Relaxed structures: InScO3

Hydrostatic pressure was applied to InScO3. The atoms and the lattice relaxed at each pressure.

InScO3 (R3c), at 5 GPa, relaxed in PBEsol (VASP):
{"group": "R3c", "cell": {"a": 5.373, "c": 14.24}, "sites": [["In", "6a", 0, 0, 0.1402], ["O", "18b", 0.0439, 0.3607, 0.4183], ["Sc", "6a", 0, 0, 0.3548]]}

InScO3 (R3c), at 10 GPa, relaxed in PBEsol (VASP):
{"group": "R3c", "cell": {"a": 5.342, "c": 14.05}, "sites": [["In", "6a", 0, 0, 0.1393], ["O", "18b", 0.0446, 0.3612, 0.4185], ["Sc", "6a", 0, 0, 0.3553]]}

InScO3 (R3c), at 15 GPa, relaxed in PBEsol (VASP):
{"group": "R3c", "cell": {"a": 5.316, "c": 13.866}, "sites": [["In", "6a", 0, 0, 0.3617], ["O", "18b", 0.0169, 0.3049, 0.2481], ["Sc", "6a", 0, 0, 0.1441]]}

InScO3 (R3c), at 20 GPa, relaxed in PBEsol (VASP):
{"group": "R3c", "cell": {"a": 5.294, "c": 13.684}, "sites": [["In", "6a", 0, 0, 0.3627], ["O", "18b", 0.0171, 0.3042, 0.248], ["Sc", "6a", 0, 0, 0.1434]]}
